Crystal record: FeCo7 (Pmmm)

FeCo7 was built from FeCo7 (Fm-3m) by relaxing it anew from a structure of space group Pmmm.

Structure relaxed by r2SCAN in the program VASP. Also run on that structure: PBEsol+SOC (VASP). Relaxed separately: PBEsol (VASP).

Computing times, on virtual CPUs of a shared Intel Xeon server
Method | k-points | One run
r2SCAN (VASP) | 15×8×5 | not given
r2SCAN (GPAW) | 15×8×5 | 7.8 min on 8 CPUs
PBEsol (VASP) | 15×8×5 | not given
PBEsol+SOC (VASP) | 15×8×5 | not given
rMS-RPBEl (VASP) | 15×8×5 | not given
LAK (VASP) | 15×8×5 | not given
PBEsol+DMFT (w2dynamics) | 14×8×6 | not given
One run is the wall time to compute the 8-atom cell from scratch, at fixed geometry with those k-points, plus any analysis of its bands, orbitals and charges, which differs between methods. DMFT's k-points and times are for primitive cells, which can have fewer atoms, and one run covers its bands and all the iterations of its loop.

r2SCAN tends to overstate a metal's moments. The density of states is a broadened average over interpolated bands, and can be 20% or more from the value at the Fermi level itself. The spins were started parallel, and another order may lie lower.

Property | Method and value
Formation energy (eV/atom) | r2SCAN gives −0.033, PBEsol gives 0.025
Spin moment per atom (μB) | r2SCAN gives 1.93, PBEsol gives 1.72, PBEsol+SOC gives 1.74
Volume per atom (Å³) | r2SCAN gives 10.94, PBEsol gives 10.49
Density of states at E_F (states/eV per atom) | r2SCAN gives 0.63, PBEsol gives 1.05, PBEsol+SOC gives 1.07

It has no band gap in r2SCAN, and the states at the Fermi level are mainly Co d. Dynamical mean-field theory (PBEsol+DMFT in w2dynamics; U = 7.3 eV and J = 0.88 eV on Co d; U = 6.6 eV and J = 0.82 eV on Fe d) describes the paramagnet at 600 K. Such results depend on U and J. The paramagnet is a metal whose carriers scatter off the localised d electrons of Fe, so no mass enhancement is given. It has unscreened d moments of up to 1.9 μB.

At 0 K, the machine-learned potential PET-OMat-S finds no imaginary vibration in a supercell of 64 atoms. In r2SCAN another structure, of space group Fm-3m, lies 7 meV/atom lower.

The crystal is orthorhombic (Pmmm). Its primitive cell in JSON:
{"lattice_angstrom": [[2.4893, 0.0, 0.0], [0.0, 4.97, 0.0], [0.0, 0.0, 7.0742]], "species": ["Fe", "Co", "Co", "Co", "Co", "Co", "Co", "Co"], "fractional": [[0.0, 0.0, 0.0], [0.0, 0.0, 0.5], [0.0, 0.5, 0.0], [0.0, 0.5, 0.5], [0.5, 0.2526, 0.2549], [0.5, 0.7474, 0.7451], [0.5, 0.7474, 0.2549], [0.5, 0.2526, 0.7451]]}